Relaxed structures: CoNiSi

In CoNiSi, one Si atom in 8 was replaced by Cu, Ge or Bi. All runs used one cell of 24 atoms, in which the atoms and the lattice relaxed.

Ge substituting for Si in CoNiSi (F-43m), 1 in 8, spin-polarized, relaxed in PBEsol (VASP):
{"group": "F-43m", "cell": {"a": 10.606}, "sites": [["Co", "4a", 0, 0, 0], ["Co", "4b", 0, 0, 0.5], ["Co", "24g", 0.0009, 0.25, 0.25], ["Ge", "4d", 0.25, 0.25, 0.75], ["Ni", "16e", 0.1229, 0.1229, 0.6229], ["Ni", "16e", 0.1249, 0.1249, 0.1249], ["Si", "4c", 0.25, 0.25, 0.25], ["Si", "24f", 0, 0, 0.249]]}

Bi substituting for Si in CoNiSi (F-43m), 1 in 8, spin-polarized, relaxed in PBEsol (VASP):
{"group": "F-43m", "cell": {"a": 10.731}, "sites": [["Bi", "4d", 0.25, 0.25, 0.75], ["Co", "4a", 0, 0, 0], ["Co", "4b", 0, 0, 0.5], ["Co", "24g", 0.0079, 0.25, 0.25], ["Ni", "16e", 0.1174, 0.1174, 0.6174], ["Ni", "16e", 0.1233, 0.1233, 0.1233], ["Si", "4c", 0.25, 0.25, 0.25], ["Si", "24f", 0, 0, 0.2479]]}
